Relaxed structures: MnNi5

The outermost plane of Ni on both faces of a (10-10) film of MnNi5 was replaced by Co, Pd or Pt. The film has 12 atoms in its cell. They relaxed, at the in-plane lattice that an earlier step gave it.

A (10-10) film of MnNi5, about 7 Å thick ({11-20} on the underlying hexagonal axes), spin-polarized, relaxed in PBEsol:
12
Lattice="4.283 0 0 0 4.0228 0 0 0 19.2355" pbc="T T F"
Ni 4.281 0 6.589
Ni 2.863 2.011 6.6
Mn 2.148 0 7.737
Ni 0.687 2.011 7.727
Ni 0.006 0 8.993
Ni 2.864 2.011 9.034
Ni 2.148 0 10.243
Ni 0.722 2.011 10.201
Mn 0.007 0 11.498
Ni 2.828 2.011 11.509
Ni 2.14 0 12.647
Ni 0.722 2.011 12.635

A (10-10) film of MnNi5, about 7 Å thick ({11-20} on the underlying hexagonal axes), with Co for the outermost Ni, spin-polarized, relaxed in PBEsol:
12
Lattice="4.283 0 0 0 4.0228 0 0 0 19.0583" pbc="T T F"
Co 4.182 0 6.477
Co 2.936 2.011 6.504
Ni 0.731 2.011 7.615
Mn 2.13 0 7.672
Ni 4.277 0 8.888
Ni 2.875 2.011 8.942
Ni 0.733 2.011 10.116
Ni 2.136 0 10.171
Mn 4.272 0 11.387
Ni 2.873 2.011 11.443
Co 2.04 0 12.582
Co 0.795 2.011 12.554

A (10-10) film of MnNi5, about 7 Å thick ({11-20} on the underlying hexagonal axes), with Pd for the outermost Ni, spin-polarized, relaxed in PBEsol:
12
Lattice="4.283 0 0 0 4.0228 0 0 0 19.0583" pbc="T T F"
Pd 0.248 0 6.164
Pd 2.613 2.011 6.164
Mn 2.253 0 7.645
Ni 0.572 2.011 7.669
Ni 0.049 0 8.899
Ni 2.832 2.011 8.945
Ni 0.69 2.011 10.114
Ni 2.19 0 10.159
Mn 0.112 0 11.413
Ni 2.713 2.011 11.389
Pd 2.39 0 12.895
Pd 0.471 2.011 12.894

A (10-10) film of MnNi5, about 7 Å thick ({11-20} on the underlying hexagonal axes), with Pt for the outermost Ni, spin-polarized, relaxed in PBEsol:
12
Lattice="4.283 0 0 0 4.0228 0 0 0 19.0583" pbc="T T F"
Pt 0.237 0 6.19
Pt 2.632 2.011 6.189
Mn 2.252 0 7.645
Ni 0.581 2.011 7.675
Ni 0.041 0 8.918
Ni 2.823 2.011 8.942
Ni 2.182 0 10.14
Ni 0.682 2.011 10.116
Mn 0.11 0 11.413
Ni 2.723 2.011 11.384
Pt 2.378 0 12.869
Pt 0.491 2.011 12.869
